Relaxed structures: HfTi2NbSi8

In HfTi2NbSi8, every Hf atom was replaced by V, Zr or Ta. Each began in the structure of HfTi2NbSi8, and the atoms and the lattice relaxed within its symmetry.

VTi2NbSi8 (Amm2), held on the lattice of HfTi2NbSi8, relaxed in PBEsol (Quantum ESPRESSO):
{"group": "Amm2", "cell": {"a": 7.178, "b": 3.548, "c": 13.741}, "sites": [["Nb", "2b", 0.5, 0, 0.8951], ["Si", "2a", 0, 0, 0.2523], ["Si", "2a", 0, 0, 0.5623], ["Si", "2b", 0.5, 0, 0.2462], ["Si", "2b", 0.5, 0, 0.5592], ["Si", "4c", 0.2413, 0, 0.4417], ["Si", "4c", 0.2465, 0, 0.7499], ["Ti", "4c", 0.248, 0, 0.1052], ["V", "2a", 0, 0, 0.8913]]}
